Relaxed structures: LiN3

In LiN3, one N atom in 24 (1-fold site) was replaced by C or O. All runs used one cell of 32 atoms, in which the atoms and the lattice relaxed.

LiN3 (R-3m), relaxed in BEEF-vdW (VASP):
{"group": "R-3m", "cell": {"a": 3.322, "c": 14.408}, "sites": [["Li", "3b", 0, 0, 0.5], ["N", "3a", 0, 0, 0], ["N", "6c", 0, 0, 0.0821]]}

LiN3 (R-3m), relaxed in LDA (SIESTA):
{"group": "R-3m", "cell": {"a": 3.155, "c": 14.213}, "sites": [["Li", "3a", 0, 0, 0], ["N", "3b", 0, 0, 0.5], ["N", "6c", 0, 0, 0.4156]]}

C substituting for N (1-fold site) in LiN3 (R-3m), 1 in 24, spin-polarized, relaxed in r2SCAN (VASP):
{"group": "R3m", "cell": {"a": 6.436, "c": 28.881}, "sites": [["C", "3a", 0, 0, 0.2134], ["Li", "3a", 0, 0, 0.0007], ["Li", "3a", 0, 0, 0.5008], ["Li", "9b", 0.0007, 0.5004, 0.0025], ["Li", "9b", 0.167, 0.3339, 0.833], ["N", "3a", 0, 0, 0.2553], ["N", "3a", 0, 0, 0.2976], ["N", "3a", 0, 0, 0.71], ["N", "3a", 0, 0, 0.7508], ["N", "3a", 0, 0, 0.7916], ["N", "9b", 0.0003, 0.5001, 0.21], ["N", "9b", 0.0009, 0.5005, 0.7512], ["N", "9b", 0.0044, 0.5022, 0.7104], ["N", "9b", 0.1667, 0.3334, 0.5841], ["N", "9b", 0.1669, 0.3338, 0.6249], ["N", "9b", 0.168, 0.336, 0.1253]]}

C substituting for N (1-fold site) in LiN3 (R-3m), 1 in 24, spin-polarized, relaxed in PBEsol (VASP):
{"group": "R3m", "cell": {"a": 6.447, "c": 28.861}, "sites": [["C", "3a", 0, 0, 0.213], ["Li", "3a", 0, 0, 0.0011], ["Li", "3a", 0, 0, 0.5009], ["Li", "9b", 0.0008, 0.5004, 0.002], ["Li", "9b", 0.1675, 0.3351, 0.8333], ["N", "3a", 0, 0, 0.2552], ["N", "3a", 0, 0, 0.2975], ["N", "3a", 0, 0, 0.7099], ["N", "3a", 0, 0, 0.7509], ["N", "3a", 0, 0, 0.7918], ["N", "9b", 0.0004, 0.5002, 0.2099], ["N", "9b", 0.0006, 0.5003, 0.7512], ["N", "9b", 0.0046, 0.5023, 0.7102], ["N", "9b", 0.1667, 0.3334, 0.5841], ["N", "9b", 0.167, 0.3339, 0.6251], ["N", "9b", 0.1684, 0.3367, 0.1254]]}

C substituting for N (1-fold site) in LiN3 (R-3m), 1 in 24, spin-polarized, relaxed in BEEF-vdW (VASP):
{"group": "R3m", "cell": {"a": 6.616, "c": 29.071}, "sites": [["C", "3a", 0, 0, 0.287], ["Li", "3a", 0, 0, 0.4987], ["Li", "3a", 0, 0, 0.9988], ["Li", "9b", 0.0017, 0.5009, 0.0003], ["Li", "9b", 0.1677, 0.3354, 0.8316], ["N", "3a", 0, 0, 0.2029], ["N", "3a", 0, 0, 0.2451], ["N", "3a", 0, 0, 0.7085], ["N", "3a", 0, 0, 0.7492], ["N", "3a", 0, 0, 0.7899], ["N", "9b", 0.0002, 0.5001, 0.2491], ["N", "9b", 0.0008, 0.5004, 0.2084], ["N", "9b", 0.0028, 0.5014, 0.708], ["N", "9b", 0.1669, 0.3339, 0.0821], ["N", "9b", 0.167, 0.3339, 0.6231], ["N", "9b", 0.1686, 0.3373, 0.1227]]}

C substituting for N (1-fold site) in LiN3 (R-3m), 1 in 24, spin-polarized, relaxed in LDA (SIESTA):
{"group": "R3m", "cell": {"a": 6.27, "c": 28.743}, "sites": [["C", "3a", 0, 0, 0.2875], ["Li", "3a", 0, 0, 0.4991], ["Li", "3a", 0, 0, 0.999], ["Li", "9b", 0.0002, 0.5001, 0.498], ["Li", "9b", 0.0012, 0.5006, 0.0003], ["N", "3a", 0, 0, 0.2012], ["N", "3a", 0, 0, 0.2445], ["N", "3a", 0, 0, 0.7075], ["N", "3a", 0, 0, 0.7492], ["N", "3a", 0, 0, 0.791], ["N", "9b", 0, 0.5, 0.291], ["N", "9b", 0.0002, 0.5001, 0.2492], ["N", "9b", 0.0002, 0.5001, 0.2075], ["N", "9b", 0.0039, 0.5019, 0.707], ["N", "9b", 0.1671, 0.3341, 0.0821], ["N", "9b", 0.1694, 0.3387, 0.1239]]}

O substituting for N (1-fold site) in LiN3 (R-3m), 1 in 24, spin-polarized, relaxed in r2SCAN (VASP) (doubtful: the cell's symmetry or starting geometry may have kept it from a lower structure):
{"group": "R3m", "cell": {"a": 6.424, "c": 28.667}, "sites": [["Li", "3a", 0, 0, 0.0012], ["Li", "3a", 0, 0, 0.5024], ["Li", "9b", 0.0052, 0.5026, 0.5013], ["Li", "9b", 0.1685, 0.337, 0.3352], ["N", "3a", 0, 0, 0.2495], ["N", "3a", 0, 0, 0.2913], ["N", "3a", 0, 0, 0.7105], ["N", "3a", 0, 0, 0.7516], ["N", "3a", 0, 0, 0.7926], ["N", "9b", 0.0002, 0.5001, 0.7517], ["N", "9b", 0.0003, 0.5001, 0.2928], ["N", "9b", 0.0008, 0.5004, 0.7928], ["N", "9b", 0.1668, 0.3335, 0.585], ["N", "9b", 0.1669, 0.3338, 0.0439], ["N", "9b", 0.167, 0.3339, 0.5438], ["O", "3a", 0, 0, 0.2056]]}

O substituting for N (1-fold site) in LiN3 (R-3m), 1 in 24, spin-polarized, relaxed in PBEsol (VASP) (doubtful: the cell's symmetry or starting geometry may have kept it from a lower structure):
{"group": "R3m", "cell": {"a": 6.439, "c": 28.678}, "sites": [["Li", "3a", 0, 0, 0.0013], ["Li", "3a", 0, 0, 0.5022], ["Li", "9b", 0.0082, 0.5041, 0.501], ["Li", "9b", 0.1682, 0.3364, 0.3353], ["N", "3a", 0, 0, 0.2499], ["N", "3a", 0, 0, 0.2916], ["N", "3a", 0, 0, 0.7102], ["N", "3a", 0, 0, 0.7513], ["N", "3a", 0, 0, 0.7925], ["N", "9b", 0.0004, 0.5002, 0.7518], ["N", "9b", 0.0005, 0.5002, 0.2928], ["N", "9b", 0.0012, 0.5006, 0.793], ["N", "9b", 0.1668, 0.3337, 0.0439], ["N", "9b", 0.1669, 0.3339, 0.5849], ["N", "9b", 0.1674, 0.3347, 0.5436], ["O", "3a", 0, 0, 0.2063]]}

O substituting for N (1-fold site) in LiN3 (R-3m), 1 in 24, spin-polarized, relaxed in BEEF-vdW (VASP) (doubtful: the cell's symmetry or starting geometry may have kept it from a lower structure):
{"group": "R3m", "cell": {"a": 6.609, "c": 28.886}, "sites": [["Li", "3a", 0, 0, 0.4987], ["Li", "3a", 0, 0, 0.9981], ["Li", "9b", 0.0054, 0.5027, 0.4982], ["Li", "9b", 0.1704, 0.3408, 0.3322], ["N", "3a", 0, 0, 0.2083], ["N", "3a", 0, 0, 0.2498], ["N", "3a", 0, 0, 0.7076], ["N", "3a", 0, 0, 0.7486], ["N", "3a", 0, 0, 0.7895], ["N", "9b", 0.0003, 0.5002, 0.2484], ["N", "9b", 0.0014, 0.5007, 0.2895], ["N", "9b", 0.1669, 0.3338, 0.1226], ["N", "9b", 0.1669, 0.3339, 0.0816], ["N", "9b", 0.167, 0.334, 0.0406], ["N", "9b", 0.1671, 0.3341, 0.5408], ["O", "3a", 0, 0, 0.2936]]}

O substituting for N (1-fold site) in LiN3 (R-3m), 1 in 24, spin-polarized, relaxed in LDA (SIESTA) (doubtful: the cell's symmetry or starting geometry may have kept it from a lower structure):
{"group": "R3m", "cell": {"a": 6.257, "c": 28.538}, "sites": [["Li", "3a", 0, 0, 0.4987], ["Li", "3a", 0, 0, 0.9978], ["Li", "9b", 0.003, 0.5015, 0.498], ["Li", "9b", 0.1703, 0.3406, 0.3323], ["N", "3a", 0, 0, 0.208], ["N", "3a", 0, 0, 0.2505], ["N", "3a", 0, 0, 0.7067], ["N", "3a", 0, 0, 0.7487], ["N", "3a", 0, 0, 0.7907], ["N", "9b", 0.0005, 0.5002, 0.2484], ["N", "9b", 0.0011, 0.5006, 0.7903], ["N", "9b", 0.0012, 0.5006, 0.2906], ["N", "9b", 0.1667, 0.3333, 0.0815], ["N", "9b", 0.1669, 0.3338, 0.5396], ["N", "9b", 0.1673, 0.3346, 0.0395], ["O", "3a", 0, 0, 0.2945]]}
